Relaxed structures: InGa2Al3N6

In InGa2Al3N6, every In atom was replaced by Sc or Y. Each began in the structure of InGa2Al3N6, and the atoms and the lattice relaxed within its symmetry.

ScGa2Al3N6 (Cm), relaxed in PBE (VASP):
{"group": "Cm", "cell": {"a": 11.693, "b": 3.219, "c": 7.64, "beta": 103.85}, "sites": [["Al", "2a", 0.0523, 0, 0.6033], ["Al", "2a", 0.2762, 0.5, 0.549], ["Al", "2a", 0.3911, 0, 0.2845], ["Ga", "2a", 0.1094, 0, 0.2301], ["Ga", "2a", 0.447, 0, 0.8889], ["N", "2a", 0.094, 0.5, 0.078], ["N", "2a", 0.1443, 0.5, 0.6598], ["N", "2a", 0.2654, 0, 0.4083], ["N", "2a", 0.3293, 0, 0.0332], ["N", "2a", 0.4256, 0.5, 0.7303], ["N", "2a", 0.4789, 0.5, 0.3549], ["Sc", "2a", 0.2264, 0.5, 0.9395]]}

YGa2Al3N6 (Cm), relaxed in PBE (VASP):
{"group": "Cm", "cell": {"a": 11.838, "b": 3.261, "c": 7.766, "beta": 103.39}, "sites": [["Al", "2a", 0.0496, 0, 0.598], ["Al", "2a", 0.2752, 0.5, 0.5434], ["Al", "2a", 0.3932, 0, 0.2873], ["Ga", "2a", 0.1074, 0, 0.2352], ["Ga", "2a", 0.4497, 0, 0.8921], ["N", "2a", 0.0911, 0.5, 0.0871], ["N", "2a", 0.14, 0.5, 0.644], ["N", "2a", 0.2657, 0, 0.4065], ["N", "2a", 0.3391, 0, 0.0416], ["N", "2a", 0.4248, 0.5, 0.7314], ["N", "2a", 0.4768, 0.5, 0.3568], ["Y", "2a", 0.2274, 0.5, 0.9364]]}
